Relaxed structures: Hg2ZnTe3

One point defect at a time was put into Hg2ZnTe3: Te vacancy (site 3 of 6); Te vacancy (site 4 of 6). The perfect cell has 24 atoms. Its lattice was held, and the atoms relaxed.

Hg2ZnTe3 (P1), relaxed in r2SCAN:
24
Lattice="0 -9.0544 0 2.6411 -4.5272 -7.4139 9.1694 -2.2636 7.3876" pbc="T T T"
Hg 5.288 -13.583 -3.767
Hg 5.288 -9.055 -3.767
Te 7.991 -13.578 -2.892
Te 7.991 -9.051 -2.892
Te 3.952 -11.318 -2.762
Te 3.952 -6.791 -2.762
Zn 11.762 -11.315 -0.061
Zn 11.762 -6.788 -0.061
Hg 7.924 -13.585 -0.046
Hg 7.924 -9.058 -0.046
Hg 3.954 -6.793 0.063
Hg 3.954 -2.266 0.063
Te 10.626 -13.578 0.839
Te 2.458 -9.055 0.836
Te 10.626 -9.051 0.839
Te 2.458 -4.528 0.836
Te 6.589 -11.319 1.055
Te 6.589 -6.792 1.055
Hg 10.452 -9.058 3.691
Zn 6.565 -6.788 3.721
Hg 10.452 -4.53 3.691
Zn 6.565 -2.261 3.721
Te 9.037 -11.319 4.686
Te 9.037 -6.792 4.686

Hg2ZnTe3 (P1), relaxed in PBEsol:
24
Lattice="0 -8.9805 0 2.6122 -4.4903 -7.3466 9.088 -2.2451 7.3272" pbc="T T T"
Hg 5.243 -13.472 -3.724
Hg 5.243 -8.981 -3.724
Te 7.916 -13.468 -2.856
Te 7.916 -8.977 -2.856
Te 3.91 -11.226 -2.739
Te 3.91 -6.735 -2.739
Zn 11.653 -11.223 -0.054
Zn 11.653 -6.732 -0.054
Hg 7.849 -13.474 -0.034
Hg 7.849 -8.984 -0.034
Hg 3.913 -6.737 0.057
Hg 3.913 -2.247 0.057
Te 10.527 -13.467 0.838
Te 2.439 -8.981 0.837
Te 10.527 -8.977 0.838
Te 2.439 -4.491 0.837
Te 6.525 -11.227 1.044
Te 6.525 -6.737 1.044
Hg 10.353 -8.984 3.66
Zn 6.505 -6.733 3.69
Hg 10.353 -4.493 3.66
Zn 6.505 -2.243 3.69
Te 8.96 -11.227 4.646
Te 8.96 -6.736 4.646

A neutral Te vacancy (site 3 of 6) in Hg2ZnTe3 (P1), 24-atom cell, relaxed in r2SCAN:
23
Lattice="0 -9.0544 0 2.6411 -4.5272 -7.4139 9.1694 -2.2636 7.3876" pbc="T T T"
Zn 2.663 -9.054 -6.696
Hg 5.599 -8.737 -3.965
Hg 1.594 -3.687 -3.659
Hg 5.289 -4.488 -3.36
Te 8.061 -13.521 -2.852
Te 3.86 -11.173 -2.944
Te 3.862 -6.84 -2.923
Te 8.143 -8.998 -2.808
Hg 4.174 -7.213 -0.194
Hg 3.471 -2.205 -0.195
Hg 7.955 -13.325 0.056
Hg 8.118 -9.285 0.208
Te 2.612 -4.714 0.712
Te 10.792 -8.947 0.79
Te 6.721 -6.785 0.922
Te 10.596 -13.606 0.965
Te 6.346 -11.259 1.008
Te 2.39 -9 0.985
Zn 6.015 -6.724 3.4
Zn 6.713 -11.246 3.649
Hg 9.809 -8.439 3.98
Te 9.202 -11.093 4.485
Zn 9.187 -11.118 7.116

A neutral Te vacancy (site 3 of 6) in Hg2ZnTe3 (P1), 24-atom cell, relaxed in PBEsol:
23
Lattice="0 -8.9805 0 2.6122 -4.4903 -7.3466 9.088 -2.2451 7.3272" pbc="T T T"
Zn 2.629 -8.961 -6.647
Hg 5.36 -8.853 -3.816
Hg 1.513 -3.656 -3.691
Hg 5.229 -4.433 -3.479
Te 3.811 -6.748 -2.89
Te 7.961 -13.416 -2.82
Te 3.801 -11.11 -2.844
Te 8.005 -8.903 -2.827
Hg 4.019 -6.973 -0.154
Hg 3.702 -11.136 -0.07
Hg 7.886 -13.294 0.045
Hg 8.005 -9.132 0.05
Te 2.591 -4.595 0.747
Te 10.646 -8.86 0.836
Te 6.615 -6.734 0.898
Te 10.515 -13.5 0.977
Te 6.384 -11.166 1.022
Te 2.392 -8.925 0.956
Zn 5.986 -6.676 3.389
Zn 6.661 -11.127 3.661
Hg 9.883 -8.473 3.877
Te 9.141 -11.062 4.47
Zn 9.099 -11.066 7.085

A neutral Te vacancy (site 4 of 6) in Hg2ZnTe3 (P1), 24-atom cell, relaxed in r2SCAN:
23
Lattice="0 -9.0544 0 2.6411 -4.5272 -7.4139 9.1694 -2.2636 7.3876" pbc="T T T"
Zn 2.627 -9.051 -7.338
Hg 1.388 -6.778 -3.307
Hg 1.364 -2.261 -3.307
Hg 5.07 -9.048 -3.111
Te 7.748 -13.583 -2.815
Te 4.083 -11.593 -2.796
Te 7.955 -9.051 -2.755
Te 4.099 -6.498 -2.789
Hg 8.002 -13.591 -0.041
Zn 11.356 -6.789 0.005
Hg 4.175 -6.35 -0.026
Hg 4.165 -2.71 -0.036
Hg 7.939 -9.046 0.062
Hg 2.457 -9.056 0.456
Te 10.636 -13.557 1.08
Te 10.638 -9.072 1.082
Te 6.629 -11.325 1.216
Te 6.626 -6.784 1.239
Te 2.407 -4.528 1.185
Zn 6.46 -6.887 3.942
Zn 6.436 -2.169 3.904
Te 8.99 -11.304 4.812
Te 8.983 -6.791 4.835

A neutral Te vacancy (site 4 of 6) in Hg2ZnTe3 (P1), 24-atom cell, relaxed in PBEsol:
23
Lattice="0 -8.9805 0 2.6122 -4.4903 -7.3466 9.088 -2.2451 7.3272" pbc="T T T"
Zn 2.594 -8.977 -7.255
Hg 1.389 -6.711 -3.311
Hg 1.353 -2.246 -3.314
Hg 5.045 -8.975 -3.124
Te 7.63 -13.472 -2.745
Te 4.051 -11.508 -2.743
Te 7.884 -8.978 -2.693
Te 4.078 -6.433 -2.735
Hg 7.891 -13.491 0.017
Zn 11.311 -6.728 0.003
Hg 4.102 -6.347 0.015
Hg 4.096 -2.648 0.006
Hg 2.476 -8.986 0.103
Hg 7.859 -8.967 0.106
Te 10.529 -13.449 1.078
Te 10.548 -8.988 1.081
Te 6.561 -11.23 1.237
Te 2.383 -4.495 1.209
Te 6.551 -6.736 1.269
Zn 6.36 -2.142 3.905
Zn 6.398 -6.842 3.954
Te 8.919 -11.205 4.749
Te 8.914 -6.736 4.805
